Relaxed structures: CuAlO2

In CuAlO2, one Cu atom in 7 was replaced by Zn, Cd or Hg. All runs used one cell of 28 atoms, in which the atoms and the lattice relaxed.

Zn substituting for Cu in CuAlO2 (R-3m), 1 in 7, relaxed in r2SCAN (VASP):
{"group": "R-3", "cell": {"a": 7.521, "c": 17.15}, "sites": [["Al", "3b", 0, 0, 0.5], ["Al", "18f", 0.0478, 0.8098, 0.1687], ["Cu", "18f", 0.0538, 0.8062, 0.666], ["O", "6c", 0, 0, 0.1162], ["O", "18f", 0.0482, 0.8097, 0.5564], ["O", "18f", 0.049, 0.807, 0.7753], ["Zn", "3a", 0, 0, 0]]}

Zn substituting for Cu in CuAlO2 (R-3m), 1 in 7, relaxed in LDA (VASP):
{"group": "R-3", "cell": {"a": 7.472, "c": 16.946}, "sites": [["Al", "3b", 0, 0, 0.5], ["Al", "18f", 0.0478, 0.2381, 0.1689], ["Cu", "18f", 0.0533, 0.2474, 0.666], ["O", "6c", 0, 0, 0.1159], ["O", "18f", 0.0486, 0.2386, 0.557], ["O", "18f", 0.049, 0.2423, 0.7747], ["Zn", "3a", 0, 0, 0]]}

Cd substituting for Cu in CuAlO2 (R-3m), 1 in 7, relaxed in r2SCAN (VASP):
{"group": "R-3", "cell": {"a": 7.542, "c": 17.348}, "sites": [["Al", "3b", 0, 0, 0.5], ["Al", "18f", 0.0481, 0.2385, 0.1708], ["Cd", "3a", 0, 0, 0], ["Cu", "18f", 0.0493, 0.2419, 0.6654], ["O", "6c", 0, 0, 0.1237], ["O", "18f", 0.0482, 0.2383, 0.5561], ["O", "18f", 0.0502, 0.2464, 0.7741]]}

Cd substituting for Cu in CuAlO2 (R-3m), 1 in 7, relaxed in LDA (VASP):
{"group": "R-3", "cell": {"a": 7.492, "c": 17.132}, "sites": [["Al", "3b", 0, 0, 0.5], ["Al", "18f", 0.0481, 0.8093, 0.1712], ["Cd", "3a", 0, 0, 0], ["Cu", "18f", 0.0498, 0.807, 0.6654], ["O", "6c", 0, 0, 0.1236], ["O", "18f", 0.0489, 0.8104, 0.5567], ["O", "18f", 0.0502, 0.8034, 0.7735]]}

Hg substituting for Cu in CuAlO2 (R-3m), 1 in 7, relaxed in r2SCAN (VASP):
{"group": "R-3", "cell": {"a": 7.545, "c": 17.398}, "sites": [["Al", "3b", 0, 0, 0.5], ["Al", "18f", 0.0482, 0.8091, 0.1717], ["Cu", "18f", 0.0494, 0.8075, 0.6652], ["Hg", "3a", 0, 0, 0], ["O", "6c", 0, 0, 0.1268], ["O", "18f", 0.0487, 0.8102, 0.556], ["O", "18f", 0.0508, 0.8025, 0.7736]]}

Hg substituting for Cu in CuAlO2 (R-3m), 1 in 7, relaxed in LDA (VASP):
{"group": "R-3", "cell": {"a": 7.495, "c": 17.186}, "sites": [["Al", "3b", 0, 0, 0.5], ["Al", "18f", 0.0481, 0.8088, 0.172], ["Cu", "18f", 0.0503, 0.807, 0.6652], ["Hg", "3a", 0, 0, 0], ["O", "6c", 0, 0, 0.1265], ["O", "18f", 0.0495, 0.8109, 0.5567], ["O", "18f", 0.0507, 0.8022, 0.773]]}
